Relaxed structures: IrPtNi2Si4

Biaxial strain was applied to IrPtNi2Si4 in the (100) plane. Positive strain is tensile. Indices refer to the conventional cell of the ordered crystal (Pm). The atoms and the rest of the lattice relaxed, so that the only stress is the imposed one.

IrPtNi2Si4 (Pm), -2.4% biaxial strain in the (100) plane, relaxed in PBEsol (VASP):
{"group": "Pm", "cell": {"a": 5.363, "b": 3.366, "c": 5.74, "beta": 90.19}, "sites": [["Ir", "1b", 0.9959, 0.5, 0.8053], ["Ni", "1a", 0.5062, 0, 0.3106], ["Ni", "1b", 0.4904, 0.5, 0.6879], ["Pt", "1a", 0.0033, 0, 0.1974], ["Si", "1a", 0.1918, 0, 0.5802], ["Si", "1a", 0.6704, 0, 0.9118], ["Si", "1b", 0.3361, 0.5, 0.0792], ["Si", "1b", 0.8061, 0.5, 0.4274]]}

IrPtNi2Si4 (Pm), -1.2% biaxial strain in the (100) plane, relaxed in PBEsol (VASP):
{"group": "Pm", "cell": {"a": 5.295, "b": 3.407, "c": 5.811, "beta": 90.19}, "sites": [["Ir", "1b", 0.996, 0.5, 0.8043], ["Ni", "1a", 0.5058, 0, 0.309], ["Ni", "1b", 0.4909, 0.5, 0.6903], ["Pt", "1a", 0.003, 0, 0.1977], ["Si", "1a", 0.1915, 0, 0.5811], ["Si", "1a", 0.6709, 0, 0.9113], ["Si", "1b", 0.3359, 0.5, 0.0796], ["Si", "1b", 0.8061, 0.5, 0.4267]]}

IrPtNi2Si4 (Pm), +1.2% biaxial strain in the (100) plane, relaxed in PBEsol (VASP):
{"group": "Pm", "cell": {"a": 5.19, "b": 3.49, "c": 5.952, "beta": 90.16}, "sites": [["Ir", "1b", 0.9965, 0.5, 0.802], ["Ni", "1a", 0.5047, 0, 0.3052], ["Ni", "1b", 0.492, 0.5, 0.6956], ["Pt", "1a", 0.0023, 0, 0.1987], ["Si", "1a", 0.192, 0, 0.5825], ["Si", "1a", 0.6736, 0, 0.9101], ["Si", "1b", 0.3341, 0.5, 0.0804], ["Si", "1b", 0.8048, 0.5, 0.4256]]}

IrPtNi2Si4 (Pm), +2.4% biaxial strain in the (100) plane, relaxed in PBEsol (VASP):
{"group": "Pm", "cell": {"a": 5.14, "b": 3.531, "c": 6.022, "beta": 90.11}, "sites": [["Ir", "1b", 0.9967, 0.5, 0.8], ["Ni", "1a", 0.5044, 0, 0.3024], ["Ni", "1b", 0.4926, 0.5, 0.6993], ["Pt", "1a", 0.0021, 0, 0.1997], ["Si", "1a", 0.1933, 0, 0.5832], ["Si", "1a", 0.6754, 0, 0.9096], ["Si", "1b", 0.3325, 0.5, 0.0807], ["Si", "1b", 0.8031, 0.5, 0.425]]}

IrPtNi2Si4 (Pm), +2.4% biaxial strain in the (100) plane, other dimensions held, relaxed in PBEsol (VASP):
{"group": "Pm", "cell": {"a": 5.237, "b": 3.531, "c": 6.022, "beta": 90.19}, "sites": [["Ir", "1b", 0.998, 0.5, 0.8003], ["Ni", "1a", 0.5028, 0, 0.3032], ["Ni", "1b", 0.4938, 0.5, 0.698], ["Pt", "1a", 0.0008, 0, 0.2], ["Si", "1a", 0.1925, 0, 0.5829], ["Si", "1a", 0.6771, 0, 0.9102], ["Si", "1b", 0.331, 0.5, 0.0797], ["Si", "1b", 0.8041, 0.5, 0.4257]]}
